Triclinic BaSrO4 from first principles

This crystal was built from SrO2 (C2/c) by making a 2 + 2 superlattice of Sr and Ba (001) planes.

HSE06: hybrid DFT (VASP), gave the structure
G0W0@r2SCAN: many-body GW (VASP), at the HSE06 geometry
r2SCAN: meta-GGA DFT (VASP), relaxed for itself

Computing times, on virtual CPUs of a shared Intel Xeon server
Method | k-points | One run
HSE06 (VASP) | 6×6×2 | not given
r2SCAN (VASP) | 8×8×2 | not given
rSCAN (GPAW) | 8×8×2 | 11 min on 8 CPUs
RS-DDH (VASP) | 4×4×1 | not given
G0W0@r2SCAN (VASP) | 4×4×1 | not given
evGW0@r2SCAN (VASP) | 4×4×1 | not given
One run is the wall time to compute the 12-atom cell from scratch, at fixed geometry with those k-points, plus any analysis of its bands, orbitals and charges, which differs between methods. One run of RS-DDH (VASP) leaves out the run for its permittivity. Semilocal runs correct the energies, forces and stresses of HSE06 (VASP) for a coarse k-mesh, and a single run's time leaves them out.

The G0W0@r2SCAN gap is rough, as its basis and k-mesh aren't fully converged. The HSE06 k-mesh is coarse, which can put its gap about 0.05 eV off.

Triclinic, P-1 (No. 2), with a = 3.752 Å, b = 4.221 Å, c = 13.091 Å, α = 87.3°, β = 87.7°, γ = 64.6°
O 2i (0.416, 0.167, 0.0262), 2i (0.043, 0.096, 0.5402), 2i (0.796, 0.338, 0.2285), 2i (0.376, 0.347, 0.7098)
Ba 2i (0.103, 0.753, 0.1293)
Sr 2i (0.299, 0.257, 0.3744)

Property | Method and value
Band gap (eV) | HSE06 gives 4.19, G0W0@r2SCAN gives 4.61, r2SCAN gives 3.13
Formation energy (eV/atom) | HSE06 gives −1.957, r2SCAN gives −2.128
Volume per atom (Å³) | HSE06 gives 15.59, r2SCAN gives 15.55
Harmonic-mean electron mass (m_e) | r2SCAN gives 0.915

In HSE06 the gap is indirect; the valence edge is mainly O p; the conduction edge is mainly Ba d. The self-consistent evGW0@r2SCAN in the program VASP gives a band gap of 4.73 eV. BEEF-vdW in the program VASP has no result, as its relaxation didn't settle in 14 steps.

At 0 K, the machine-learned potential MACE-MPA-0 finds no imaginary vibration in a supercell of 48 atoms.